Computed properties of Au2Hg6SO3 (Pmm2)

Au2Hg6SO3 was built from InCu3O2 (Pmma; itself made from Cu2O by substitution) by replacing Cu by Hg, then replacing In by Tl, then replacing Tl by Au, then replacing 25% of the O by S in an ordered pattern.

Method
PBE+D3(BJ): plane-wave DFT (Quantum ESPRESSO), gave the structure

Computing times, on virtual CPUs of a shared server
Method | k-points | One run
PBE+D3(BJ) (Quantum ESPRESSO) | 5×5×7 | 2.3 min on 8 CPUs
One run is the wall time to compute the 12-atom cell from scratch, at fixed geometry with those k-points, plus any analysis of its bands, orbitals and charges, which differs between methods.

A machine-learned potential finds that this structure, once disturbed, distorts and gains at least 16 meV per atom. The density of states is a broadened average over interpolated bands, and can be 20% or more from the value at the Fermi level itself. The formation energy's elemental references include the S8 molecule.

Structure
The crystal is orthorhombic (Pmm2). Its primitive cell in extended XYZ format, in Å:
12
Lattice="6.5628 0 0 0 7.7307 0 0 0 4.8672" pbc="T T T"
S 4.922 3.865 3.91
O 4.922 0 3.713
O 1.641 0 1.229
O 1.641 3.865 0.876
Hg 3.187 3.865 2.29
Hg 4.922 6.075 0.713
Hg 0.095 3.865 2.29
Hg 4.922 1.656 0.713
Hg 1.641 1.764 4.259
Hg 1.641 5.967 4.259
Au 0.011 0 2.474
Au 3.271 0 2.474

Properties
Formation energy (eV/atom): PBE+D3(BJ) gives −0.019
Volume per atom (Å³): PBE+D3(BJ) gives 20.58
Density of states within 0.4 eV of E_F (states/eV per atom): PBE+D3(BJ) gives 0.35

It has no band gap in PBE+D3(BJ). Local-orbital LDA in the program SIESTA has no result, as it relaxes the crystal to another structure.